Relaxed structures: HgSe

In HgSe, every Se atom was replaced by S or Te. Each began in the structure of HgSe, and the atoms and the lattice relaxed within its symmetry.

HgTe (F-43m), relaxed in r2SCAN+SOC (VASP):
{"group": "F-43m", "cell": {"a": 6.566}, "sites": [["Hg", "4a", 0, 0, 0], ["Te", "4d", 0.25, 0.25, 0.75]]}

HgS (F-43m), held on the lattice of HgSe, relaxed in r2SCAN (VASP):
{"group": "F-43m", "cell": {"a": 6.193}, "sites": [["Hg", "4a", 0, 0, 0], ["S", "4d", 0.25, 0.25, 0.75]]}

HgS (F-43m), held on the lattice of HgSe, relaxed in LDA (GPAW):
{"group": "F-43m", "cell": {"a": 6.071}, "sites": [["Hg", "4a", 0, 0, 0], ["S", "4d", 0.25, 0.25, 0.75]]}

HgS (F-43m), held on the lattice of HgSe, relaxed in r2SCAN+SOC (VASP):
{"group": "F-43m", "cell": {"a": 6.179}, "sites": [["Hg", "4a", 0, 0, 0], ["S", "4d", 0.25, 0.25, 0.75]]}
